Relaxed structures: MoRu2Al

In MoRu2Al, every Mo atom was replaced by Ti, Ta or W. Each began in the structure of MoRu2Al, and the atoms and the lattice relaxed within its symmetry.

MoRu2Al (Fm-3m), relaxed in r2SCAN+rVV10 (VASP):
{"group": "Fm-3m", "cell": {"a": 6.073}, "sites": [["Al", "4a", 0, 0, 0], ["Mo", "4b", 0, 0, 0.5], ["Ru", "8c", 0.25, 0.25, 0.25]]}

TiRu2Al (Fm-3m), relaxed in r2SCAN+rVV10 (VASP):
{"group": "Fm-3m", "cell": {"a": 6.046}, "sites": [["Al", "4a", 0, 0, 0], ["Ru", "8c", 0.25, 0.25, 0.25], ["Ti", "4b", 0, 0, 0.5]]}

TaRu2Al (Fm-3m), relaxed in r2SCAN+rVV10 (VASP):
{"group": "Fm-3m", "cell": {"a": 6.141}, "sites": [["Al", "4a", 0, 0, 0], ["Ru", "8c", 0.25, 0.25, 0.25], ["Ta", "4b", 0, 0, 0.5]]}

TaRu2Al (Fm-3m), held on the lattice of MoRu2Al, relaxed in PBEsol (VASP):
{"group": "Fm-3m", "cell": {"a": 6.055}, "sites": [["Al", "4a", 0, 0, 0], ["Ru", "8c", 0.25, 0.25, 0.25], ["Ta", "4b", 0, 0, 0.5]]}

TaRu2Al (Fm-3m), held on the lattice of MoRu2Al, relaxed in PBE (GPAW):
{"group": "Fm-3m", "cell": {"a": 6.116}, "sites": [["Al", "4a", 0, 0, 0], ["Ru", "8c", 0.25, 0.25, 0.25], ["Ta", "4b", 0, 0, 0.5]]}

TaRu2Al (Fm-3m), held on the lattice of MoRu2Al, relaxed in r2SCAN+rVV10 (VASP):
{"group": "Fm-3m", "cell": {"a": 6.073}, "sites": [["Al", "4a", 0, 0, 0], ["Ru", "8c", 0.25, 0.25, 0.25], ["Ta", "4b", 0, 0, 0.5]]}
